Relaxed structures: Zn2SnSiN4

In Zn2SnSiN4, every N atom was replaced by P or As. Each began in the structure of Zn2SnSiN4, and the atoms and the lattice relaxed within its symmetry.

Zn2SnSiN4 (I-4), relaxed in r2SCAN+D3(BJ) (our DFT code):
{"group": "I-4", "cell": {"a": 4.572, "c": 8.908}, "sites": [["N", "8g", 0.2198, 0.2756, 0.1375], ["Si", "2c", 0, 0.5, 0.25], ["Sn", "2b", 0, 0, 0.5], ["Zn", "2a", 0, 0, 0], ["Zn", "2d", 0, 0.5, 0.75]]}

Zn2SnSiN4 (I-4), relaxed in BLYP (SIESTA):
{"group": "I-4", "cell": {"a": 4.705, "c": 9.153}, "sites": [["N", "8g", 0.2181, 0.2747, 0.1381], ["Si", "2c", 0, 0.5, 0.25], ["Sn", "2b", 0, 0, 0.5], ["Zn", "2a", 0, 0, 0], ["Zn", "2d", 0, 0.5, 0.75]]}

Zn2SnSiP4 (I-4), relaxed in r2SCAN+D3(BJ) (our DFT code):
{"group": "I-4", "cell": {"a": 5.483, "c": 10.85}, "sites": [["P", "8g", 0.2285, 0.2475, 0.1333], ["Si", "2c", 0, 0.5, 0.25], ["Sn", "2b", 0, 0, 0.5], ["Zn", "2a", 0, 0, 0], ["Zn", "2d", 0, 0.5, 0.75]]}

Zn2SnSiP4 (I-4), relaxed in BLYP (SIESTA):
{"group": "I-4", "cell": {"a": 5.692, "c": 11.266}, "sites": [["P", "8g", 0.2277, 0.2487, 0.1336], ["Si", "2c", 0, 0.5, 0.25], ["Sn", "2b", 0, 0, 0.5], ["Zn", "2a", 0, 0, 0], ["Zn", "2d", 0, 0.5, 0.75]]}

Zn2SnSiAs4 (I-4), relaxed in r2SCAN+D3(BJ) (our DFT code):
{"group": "I-4", "cell": {"a": 5.701, "c": 11.297}, "sites": [["As", "8g", 0.2298, 0.2448, 0.1328], ["Si", "2c", 0, 0.5, 0.25], ["Sn", "2b", 0, 0, 0.5], ["Zn", "2a", 0, 0, 0], ["Zn", "2d", 0, 0.5, 0.75]]}
